Relaxed structures: Sr4Te3

A uniaxial stress strained Sr4Te3 along [11-20]. Positive strain is tensile. The atoms and the rest of the lattice relaxed, so that the only stress is the imposed one.

Sr4Te3 (R-3m), relaxed in MS1 (VASP):
{"group": "R-3m", "cell": {"a": 4.706, "c": 46.145}, "sites": [["Sr", "6c", 0, 0, 0.1284], ["Sr", "6c", 0, 0, 0.3759], ["Te", "3a", 0, 0, 0], ["Te", "6c", 0, 0, 0.2478]]}

Sr4Te3 (R-3m), relaxed in r2SCAN+rVV10+SOC (our DFT code):
{"group": "R-3m", "cell": {"a": 4.643, "c": 45.822}, "sites": [["Sr", "6c", 0, 0, 0.128], ["Sr", "6c", 0, 0, 0.3756], ["Te", "3a", 0, 0, 0], ["Te", "6c", 0, 0, 0.2481]]}

Sr4Te3 (R-3m), relaxed in B3LYP (our DFT code):
{"group": "R-3m", "cell": {"a": 4.736, "c": 46.252}, "sites": [["Sr", "6c", 0, 0, 0.1287], ["Sr", "6c", 0, 0, 0.376], ["Te", "3a", 0, 0, 0], ["Te", "6c", 0, 0, 0.2475]]}

Sr4Te3 (R-3m), -2% uniaxial strain along [11-20], relaxed in r2SCAN (our DFT code):
{"group": "C2/m", "cell": {"a": 8.14, "b": 4.58, "c": 15.663, "beta": 100.15}, "sites": [["Sr", "4i", 0.1229, 0, 0.3842], ["Sr", "4i", 0.1259, 0.5, 0.8729], ["Te", "2a", 0, 0, 0], ["Te", "4i", 0.249, 0.5, 0.2561]]}

Sr4Te3 (R-3m), -2% uniaxial strain along [11-20], relaxed in PBEsol (our DFT code):
{"group": "C2/m", "cell": {"a": 8.01, "b": 4.506, "c": 15.43, "beta": 100.2}, "sites": [["Sr", "4i", 0.1231, 0, 0.3848], ["Sr", "4i", 0.126, 0.5, 0.873], ["Te", "2a", 0, 0, 0], ["Te", "4i", 0.2492, 0.5, 0.2568]]}

Sr4Te3 (R-3m), -2% uniaxial strain along [11-20], relaxed in HSE06 (our DFT code):
{"group": "C2/m", "cell": {"a": 8.13, "b": 4.573, "c": 15.609, "beta": 100.12}, "sites": [["Sr", "4i", 0.1229, 0, 0.3854], ["Sr", "4i", 0.1259, 0.5, 0.8724], ["Te", "2a", 0, 0, 0], ["Te", "4i", 0.2487, 0.5, 0.2565]]}

Sr4Te3 (R-3m), -2% uniaxial strain along [11-20], relaxed in B3LYP (our DFT code):
{"group": "C2/m", "cell": {"a": 8.252, "b": 4.638, "c": 15.73, "beta": 100.16}, "sites": [["Sr", "4i", 0.1234, 0, 0.3866], ["Sr", "4i", 0.1256, 0.5, 0.8717], ["Te", "2a", 0, 0, 0], ["Te", "4i", 0.2494, 0.5, 0.2577]]}

Sr4Te3 (R-3m), -1% uniaxial strain along [11-20], relaxed in r2SCAN (our DFT code):
{"group": "C2/m", "cell": {"a": 8.119, "b": 4.627, "c": 15.622, "beta": 100.07}, "sites": [["Sr", "4i", 0.1251, 0.5, 0.873], ["Sr", "4i", 0.1254, 0, 0.3839], ["Te", "2a", 0, 0, 0], ["Te", "4i", 0.2495, 0, 0.7441]]}

Sr4Te3 (R-3m), -1% uniaxial strain along [11-20], relaxed in PBEsol (our DFT code):
{"group": "C2/m", "cell": {"a": 7.988, "b": 4.552, "c": 15.385, "beta": 100.08}, "sites": [["Sr", "4i", 0.1252, 0.5, 0.8731], ["Sr", "4i", 0.1256, 0, 0.3845], ["Te", "2a", 0, 0, 0], ["Te", "4i", 0.2493, 0, 0.7434]]}

Sr4Te3 (R-3m), -1% uniaxial strain along [11-20], relaxed in HSE06 (our DFT code):
{"group": "C2/m", "cell": {"a": 8.109, "b": 4.62, "c": 15.57, "beta": 100.06}, "sites": [["Sr", "4i", 0.1251, 0.5, 0.8725], ["Sr", "4i", 0.1255, 0, 0.3851], ["Te", "2a", 0, 0, 0], ["Te", "4i", 0.2496, 0, 0.7437]]}

Sr4Te3 (R-3m), -1% uniaxial strain along [11-20], relaxed in B3LYP (our DFT code):
{"group": "C2/m", "cell": {"a": 8.23, "b": 4.685, "c": 15.695, "beta": 100.11}, "sites": [["Sr", "4i", 0.1248, 0.5, 0.8718], ["Sr", "4i", 0.1259, 0, 0.3864], ["Te", "2a", 0, 0, 0], ["Te", "4i", 0.2491, 0, 0.7425]]}

Sr4Te3 (R-3m), +1% uniaxial strain along [11-20], relaxed in r2SCAN (our DFT code):
{"group": "C2/m", "cell": {"a": 8.072, "b": 4.72, "c": 15.542, "beta": 99.89}, "sites": [["Sr", "4i", 0.1236, 0.5, 0.8732], ["Sr", "4i", 0.1305, 0, 0.3835], ["Te", "2a", 0, 0, 0], ["Te", "4i", 0.2466, 0, 0.7444]]}

Sr4Te3 (R-3m), +1% uniaxial strain along [11-20], relaxed in PBEsol (our DFT code):
{"group": "C2/m", "cell": {"a": 7.94, "b": 4.644, "c": 15.297, "beta": 99.85}, "sites": [["Sr", "4i", 0.1236, 0.5, 0.8733], ["Sr", "4i", 0.1306, 0, 0.384], ["Te", "2a", 0, 0, 0], ["Te", "4i", 0.2464, 0, 0.7437]]}

Sr4Te3 (R-3m), +1% uniaxial strain along [11-20], relaxed in HSE06 (our DFT code):
{"group": "C2/m", "cell": {"a": 8.061, "b": 4.713, "c": 15.494, "beta": 99.93}, "sites": [["Sr", "4i", 0.1234, 0.5, 0.8727], ["Sr", "4i", 0.1309, 0, 0.3846], ["Te", "2a", 0, 0, 0], ["Te", "4i", 0.2464, 0, 0.744]]}

Sr4Te3 (R-3m), +1% uniaxial strain along [11-20], relaxed in B3LYP (our DFT code):
{"group": "C2/m", "cell": {"a": 8.181, "b": 4.78, "c": 15.626, "beta": 100.02}, "sites": [["Sr", "4i", 0.1233, 0.5, 0.872], ["Sr", "4i", 0.131, 0, 0.386], ["Te", "2a", 0, 0, 0], ["Te", "4i", 0.2463, 0, 0.7427]]}

Sr4Te3 (R-3m), +2% uniaxial strain along [11-20], relaxed in r2SCAN (our DFT code):
{"group": "C2/m", "cell": {"a": 8.048, "b": 4.767, "c": 15.506, "beta": 99.83}, "sites": [["Sr", "4i", 0.1227, 0.5, 0.8733], ["Sr", "4i", 0.1332, 0, 0.3833], ["Te", "2a", 0, 0, 0], ["Te", "4i", 0.2451, 0, 0.7446]]}

Sr4Te3 (R-3m), +2% uniaxial strain along [11-20], relaxed in PBEsol (our DFT code):
{"group": "C2/m", "cell": {"a": 7.916, "b": 4.69, "c": 15.254, "beta": 99.77}, "sites": [["Sr", "4i", 0.1226, 0.5, 0.8734], ["Sr", "4i", 0.1335, 0, 0.3839], ["Te", "2a", 0, 0, 0], ["Te", "4i", 0.2446, 0, 0.7438]]}

Sr4Te3 (R-3m), +2% uniaxial strain along [11-20], relaxed in MS1 (VASP):
{"group": "C2/m", "cell": {"a": 8.102, "b": 4.8, "c": 15.547, "beta": 99.91}, "sites": [["Sr", "4i", 0.1224, 0.5, 0.8724], ["Sr", "4i", 0.1339, 0, 0.3847], ["Te", "2a", 0, 0, 0], ["Te", "4i", 0.2446, 0, 0.7437]]}

Sr4Te3 (R-3m), +2% uniaxial strain along [11-20], relaxed in r2SCAN+rVV10+SOC (our DFT code):
{"group": "C2/m", "cell": {"a": 7.995, "b": 4.735, "c": 15.427, "beta": 99.78}, "sites": [["Sr", "4i", 0.1227, 0.5, 0.8733], ["Sr", "4i", 0.1334, 0, 0.3836], ["Te", "2a", 0, 0, 0], ["Te", "4i", 0.2449, 0, 0.7446]]}

Sr4Te3 (R-3m), +2% uniaxial strain along [11-20], relaxed in HSE06 (our DFT code):
{"group": "C2/m", "cell": {"a": 8.037, "b": 4.76, "c": 15.455, "beta": 99.89}, "sites": [["Sr", "4i", 0.1225, 0.5, 0.8728], ["Sr", "4i", 0.1338, 0, 0.3844], ["Te", "2a", 0, 0, 0], ["Te", "4i", 0.2447, 0, 0.7441]]}

Sr4Te3 (R-3m), +2% uniaxial strain along [11-20], relaxed in B3LYP (our DFT code):
{"group": "C2/m", "cell": {"a": 8.157, "b": 4.827, "c": 15.591, "beta": 100.01}, "sites": [["Sr", "4i", 0.1225, 0.5, 0.872], ["Sr", "4i", 0.1338, 0, 0.3858], ["Te", "2a", 0, 0, 0], ["Te", "4i", 0.2447, 0, 0.7428]]}

Sr4Te3 (R-3m), +2% uniaxial strain along [11-20], other dimensions held, relaxed in r2SCAN (our DFT code):
{"group": "C2/m", "cell": {"a": 8.095, "b": 4.767, "c": 15.584, "beta": 99.97}, "sites": [["Sr", "4i", 0.123, 0.5, 0.8735], ["Sr", "4i", 0.1323, 0, 0.3827], ["Te", "2a", 0, 0, 0], ["Te", "4i", 0.2456, 0, 0.745]]}

Sr4Te3 (R-3m), +2% uniaxial strain along [11-20], other dimensions held, relaxed in PBEsol (our DFT code):
{"group": "C2/m", "cell": {"a": 7.964, "b": 4.69, "c": 15.341, "beta": 99.97}, "sites": [["Sr", "4i", 0.1228, 0.5, 0.8736], ["Sr", "4i", 0.1328, 0, 0.3832], ["Te", "2a", 0, 0, 0], ["Te", "4i", 0.245, 0, 0.7443]]}

Sr4Te3 (R-3m), +2% uniaxial strain along [11-20], other dimensions held, relaxed in HSE06 (our DFT code):
{"group": "C2/m", "cell": {"a": 8.083, "b": 4.76, "c": 15.549, "beta": 99.98}, "sites": [["Sr", "4i", 0.1228, 0.5, 0.873], ["Sr", "4i", 0.1326, 0, 0.3838], ["Te", "2a", 0, 0, 0], ["Te", "4i", 0.2454, 0, 0.7446]]}

Sr4Te3 (R-3m), +2% uniaxial strain along [11-20], other dimensions held, relaxed in B3LYP (our DFT code):
{"group": "C2/m", "cell": {"a": 8.197, "b": 4.827, "c": 15.69, "beta": 100.03}, "sites": [["Sr", "4i", 0.1228, 0.5, 0.8723], ["Sr", "4i", 0.1326, 0, 0.3852], ["Te", "2a", 0, 0, 0], ["Te", "4i", 0.2454, 0, 0.7433]]}
